Relaxed structures: WVO4

Films of WVO4 with (010) faces were cut to different thicknesses. Each has the bulk's composition, and bare surfaces. Indices refer to the conventional cell of the ordered crystal (Cmmm). On the tetragonal axes of the simpler crystal in which V and W aren't told apart, (010) is of the type {110}. The in-plane lattice was held at the bulk's, and all atoms relaxed.

WVO4 (Cmmm), relaxed in LDA (VASP):
{"group": "Cmmm", "cell": {"a": 6.608, "b": 6.749, "c": 2.718}, "sites": [["O", "4g", 0.2064, 0.5, 0], ["O", "4j", 0, 0.2179, 0.5], ["V", "2c", 0, 0.5, 0.5], ["W", "2a", 0, 0, 0]]}

The (010) surface of WVO4 (Cmmm), 6.7 Å film, relaxed in LDA (VASP):
12
Lattice="6.6091 0 0 0 2.7174 0 0 0 19.3074" pbc="T T F"
O 3.305 1.359 6.341
W 3.305 0 7.705
O 1.321 0 7.918
O 5.288 0 7.918
V 0 1.359 8.287
O 3.305 1.359 9.255
O 0 1.359 10.053
V 3.305 1.359 11.021
O 1.984 0 11.389
O 4.625 0 11.389
W 0 0 11.603
O 0 1.359 12.966

The (010) surface of WVO4 (Cmmm), 10.1 Å film, relaxed in LDA (VASP):
18
Lattice="6.6091 0 0 0 2.7174 0 0 0 22.6803" pbc="T T F"
O 3.305 1.359 6.518
O 1.322 0 7.843
O 5.287 0 7.843
W 3.305 0 7.879
V 0 1.359 8.097
O 3.305 1.359 9.371
O 0 1.359 9.862
W 0 0 11.34
O 1.947 0 11.34
O 4.662 0 11.34
V 3.305 1.359 11.34
O 0 1.359 12.818
O 3.305 1.359 13.31
V 0 1.359 14.583
O 1.322 0 14.838
W 3.305 0 14.801
O 5.287 0 14.838
O 3.305 1.359 16.162

The (010) surface of WVO4 (Cmmm), 13.5 Å film, relaxed in LDA (VASP):
24
Lattice="6.6091 0 0 0 2.7174 0 0 0 26.0532" pbc="T T F"
O 3.305 1.359 6.433
W 3.305 0 7.792
O 1.316 0 7.865
O 5.293 0 7.865
V 0 1.359 8.19
O 3.305 1.359 9.288
O 0 1.359 9.943
V 3.305 1.359 11.192
O 1.935 0 11.271
O 4.674 0 11.271
W 0 0 11.472
O 0 1.359 12.917
O 3.305 1.359 13.136
W 3.305 0 14.581
O 1.37 0 14.783
O 5.239 0 14.783
V 0 1.359 14.861
O 3.305 1.359 16.11
O 0 1.359 16.765
V 3.305 1.359 17.863
O 1.988 0 18.188
O 4.621 0 18.188
W 0 0 18.262
O 0 1.359 19.62
